Relaxed structures: NbMo2Se4Te2

Sheets with different numbers of layers were taken from layered NbMo2Se4Te2, stacked as in the bulk. Each sheet stands free in vacuum, and its atoms and in-plane lattice relaxed.

NbMo2Se4Te2 (Cm), relaxed in rVV10:
{"group": "Cm", "cell": {"a": 13.591, "b": 3.504, "c": 10.354, "beta": 120.31}, "sites": [["Mo", "2a", 0.0634, 0.5, 0.1244], ["Mo", "2a", 0.2201, 0, 0.441], ["Nb", "2a", 0.3835, 0.5, 0.7668], ["Se", "2a", 0.0053, 0, 0.2578], ["Se", "2a", 0.1636, 0.5, 0.5784], ["Se", "2a", 0.2224, 0, 0.1959], ["Se", "2a", 0.3815, 0.5, 0.5135], ["Te", "2a", 0.067, 0.5, 0.8574], ["Te", "2a", 0.3279, 0, 0.9311]]}

A sheet of NbMo2Se4Te2 (Cm), 1 layer, relaxed in r2SCAN+D3(BJ):
9
Lattice="9.0868 0.0533 0 -0.6333 3.2801 0 0 0 16.6945" pbc="T T F"
Te 0.614 1.82 6.415
Se 3.968 0.766 6.686
Se 6.463 2.949 6.702
Nb 2.035 0.393 8.346
Mo 7.708 1.488 8.346
Mo 4.588 2.587 8.346
Se 3.968 0.766 10.005
Se 6.463 2.949 9.989
Te 0.614 1.82 10.276

A sheet of NbMo2Se4Te2 (Cm), 1 layer, relaxed in rVV10:
9
Lattice="9.2093 0.0524 0 -0.6425 3.3274 0 0 0 16.6945" pbc="T T F"
Te 0.623 1.846 6.385
Se 4.02 0.776 6.653
Se 6.55 2.99 6.67
Nb 2.064 0.398 8.345
Mo 7.813 1.508 8.346
Mo 4.647 2.623 8.346
Se 4.02 0.776 10.038
Se 6.55 2.99 10.021
Te 0.623 1.846 10.306

A sheet of NbMo2Se4Te2 (Cm), 2 layers, relaxed in r2SCAN+D3(BJ):
18
Lattice="9.071 0.0079 0 -0.6491 3.3617 0 0 0 23.3915" pbc="T T F"
Te 0.571 1.854 6.475
Se 3.968 0.766 6.718
Se 6.436 2.986 6.739
Nb 2.009 0.388 8.349
Mo 7.661 1.479 8.377
Mo 4.562 2.624 8.377
Se 3.947 0.762 10.008
Se 6.431 2.985 10.006
Te 0.601 1.86 10.193
Te 8.224 3.331 13.198
Se 5.656 1.092 13.379
Se 2.508 2.228 13.377
Mo 3.778 0.729 15.004
Nb 0.569 1.853 15.039
Mo 6.221 2.945 15.021
Se 5.643 1.089 16.654
Se 2.532 2.232 16.662
Te 8.204 3.328 16.917

A sheet of NbMo2Se4Te2 (Cm), 2 layers, relaxed in rVV10:
18
Lattice="9.2089 0.0126 0 -0.6572 3.404 0 0 0 23.3915" pbc="T T F"
Te 0.604 1.882 6.394
Se 4.048 0.782 6.641
Se 6.554 3.031 6.666
Nb 2.068 0.399 8.303
Mo 7.8 1.506 8.334
Mo 4.648 2.663 8.335
Se 4.024 0.777 10.001
Se 6.548 3.03 9.996
Te 0.641 1.889 10.183
Te 8.332 3.374 13.207
Se 5.718 1.104 13.389
Se 2.524 2.253 13.385
Mo 3.811 0.736 15.047
Nb 0.564 1.874 15.083
Mo 6.296 2.981 15.065
Se 5.705 1.101 16.729
Se 2.548 2.257 16.739
Te 8.313 3.371 16.996
